Relaxed structures: SmInTe2

Superlattices of SmInTe2 and SmInSe2 were built with (0001) interfaces. Each has n planes of Te and then n of Se, and n was varied. Each stands free: its atoms and lattice relaxed, so the two kinds of layer share one in-plane lattice. The two pure crystals are given unstrained, in the same structure.

SmInTe2 (R-3m), spin-polarized, relaxed in r2SCAN (VASP):
{"group": "R-3m", "cell": {"a": 4.512, "c": 23.433}, "sites": [["In", "3a", 0, 0, 0], ["Sm", "3b", 0, 0, 0.5], ["Te", "6c", 0, 0, 0.2465]]}
